Na2PbZnF6 (Fm-3m)

This crystal was derived from Rb2PbZnF6 (Fm-3m) by replacing Rb by Na.

Method
We optimised the atoms and lattice with plane-wave r2SCAN in our DFT code, keeping the symmetry. We then ran the hybrid HSE06 (our DFT code) on the result. For comparison we relaxed it with PBEsol (our DFT code).

Computing times, on virtual CPUs of a shared AMD EPYC server
Method | k-points | One run
r2SCAN (our DFT code) | 6×6×6 | 25 s on 1 CPU
PBEsol (our DFT code) | 6×6×6 | 18 s on 1 CPU
LAK (VASP) | 6×6×6 | not given
TASK (VASP) | 6×6×6 | not given
HSE06 (our DFT code) | 3×3×3 | 28 s on 1 CPU
DD-r2SCANH (VASP) | 3×3×3 | not given
HSE06+BSE (VASP) | 5×5×5 | not given
One run is the wall time to compute the 10-atom cell from scratch, at fixed geometry with those k-points, plus any analysis of its bands, orbitals and charges, which differs between methods. One run of DD-r2SCANH (VASP) leaves out the run for its permittivity. The time of a method with +BSE in its name includes its semilocal bands and screening, but not the run whose gap it borrows.

A machine-learned potential finds that this structure, once disturbed, distorts and gains at least 157 meV per atom. Spin-orbit coupling is left out of the properties listed below, though the crystal holds Pb.

Structure
The crystal is cubic (Fm-3m). Its primitive cell in fractional coordinates:
a, b, c = 6.174, 6.174, 6.174 Å; α, β, γ = 60°, 60°, 60°
F 0.7295 0.2705 0.2705
F 0.2705 0.7295 0.7295
F 0.2705 0.7295 0.2705
F 0.7295 0.2705 0.7295
F 0.2705 0.2705 0.7295
F 0.7295 0.7295 0.2705
Zn 0.5 0.5 0.5
Na 0.25 0.25 0.25
Na 0.75 0.75 0.75
Pb 0 0 0

Stability
At 0 K, r2SCAN finds it unstable, with imaginary vibration at the zone centre (down to 138i cm⁻¹).

Properties
Property | Method and value
Band gap (eV) | r2SCAN gives 3.67, HSE06 gives 4.61, PBEsol gives 3.11
Formation energy (eV/atom) | r2SCAN gives −2.513, PBEsol gives −2.299
Volume per atom (Å³) | r2SCAN gives 16.64, PBEsol gives 16.62
Harmonic-mean electron mass (m_e) | r2SCAN gives 0.806, PBEsol gives 0.749
Harmonic-mean hole mass (m_e) | r2SCAN gives 0.85, PBEsol gives 0.84

In r2SCAN the gap is indirect; the valence edge is mainly F p and Pb s; the conduction edge is mainly Pb p and Na s. The hybrid DD-r2SCANH in the program VASP disagrees on the band gap, giving 7.04 eV. Excitons were added by the Bethe-Salpeter equation (HSE06+BSE, in VASP), on PBEsol bands moved rigidly to the gap of HSE06. In tests, such excitons' binding energies lay up to 35% above those of published calculations. The ions are held still. In a polar crystal their screening weakens the real binding, at times severalfold if it is well under 1 eV. The equation's k-mesh and limited bands can put its refractive index 5% off, or 10% near the absorption edge. HSE06's gap is often 1 to 3 eV too narrow in a wide-gap crystal, and about 1 eV in a thin film, which puts the excitons too low by as much, and an index up to 15% too high. In HSE06+BSE, the lowest direct exciton's binding energy is 1.32 eV, the lowest bright exciton's energy is 4.14 eV and the mean refractive index at 589 nm is 1.71. The binding energy counts from the smallest direct gap, and that exciton is bright.